Relaxed structures: MgCdHgTe3

In MgCdHgTe3, every Te atom was replaced by S or Se. Each began in the structure of MgCdHgTe3, and the atoms and the lattice relaxed within its symmetry.

MgCdHgTe3 (P3m1), relaxed in PBEsol (VASP):
{"group": "P3m1", "cell": {"a": 4.593, "c": 11.186}, "sites": [["Cd", "1b", "1/3", "2/3", 0.3323], ["Hg", "1c", "2/3", "1/3", 0.6676], ["Mg", "1a", 0, 0, 0.0022], ["Te", "1a", 0, 0, 0.7523], ["Te", "1b", "1/3", "2/3", 0.0799], ["Te", "1c", "2/3", "1/3", 0.4157]]}

MgCdHgTe3 (P3m1), relaxed in revPBE (Quantum ESPRESSO):
{"group": "P3m1", "cell": {"a": 4.722, "c": 11.511}, "sites": [["Cd", "1b", "1/3", "2/3", 0.3311], ["Hg", "1c", "2/3", "1/3", 0.6683], ["Mg", "1a", 0, 0, 0.0023], ["Te", "1a", 0, 0, 0.7543], ["Te", "1b", "1/3", "2/3", 0.0782], ["Te", "1c", "2/3", "1/3", 0.4157]]}

MgCdHgTe3 (P3m1), relaxed in r2SCAN (GPAW):
{"group": "P3m1", "cell": {"a": 4.623, "c": 11.268}, "sites": [["Cd", "1b", "1/3", "2/3", 0.3317], ["Hg", "1c", "2/3", "1/3", 0.6674], ["Mg", "1a", 0, 0, 0.0026], ["Te", "1a", 0, 0, 0.7537], ["Te", "1b", "1/3", "2/3", 0.0794], ["Te", "1c", "2/3", "1/3", 0.4151]]}

MgCdHgS3 (P3m1), relaxed in revPBE (Quantum ESPRESSO):
{"group": "P3m1", "cell": {"a": 4.196, "c": 10.232}, "sites": [["Cd", "1b", "1/3", "2/3", 0.3281], ["Hg", "1c", "2/3", "1/3", 0.6696], ["Mg", "1a", 0, 0, 0.0033], ["S", "1a", 0, 0, 0.76], ["S", "1b", "1/3", "2/3", 0.0741], ["S", "1c", "2/3", "1/3", 0.4149]]}

MgCdHgSe3 (P3m1), relaxed in revPBE (Quantum ESPRESSO):
{"group": "P3m1", "cell": {"a": 4.405, "c": 10.733}, "sites": [["Cd", "1b", "1/3", "2/3", 0.3289], ["Hg", "1c", "2/3", "1/3", 0.6692], ["Mg", "1a", 0, 0, 0.0035], ["Se", "1a", 0, 0, 0.7583], ["Se", "1b", "1/3", "2/3", 0.0752], ["Se", "1c", "2/3", "1/3", 0.4149]]}

MgCdHgSe3 (P3m1), relaxed in r2SCAN (GPAW):
{"group": "P3m1", "cell": {"a": 4.315, "c": 10.517}, "sites": [["Cd", "1b", "1/3", "2/3", 0.3289], ["Hg", "1c", "2/3", "1/3", 0.6683], ["Mg", "1a", 0, 0, 0.0041], ["Se", "1a", 0, 0, 0.7589], ["Se", "1b", "1/3", "2/3", 0.0758], ["Se", "1c", "2/3", "1/3", 0.414]]}
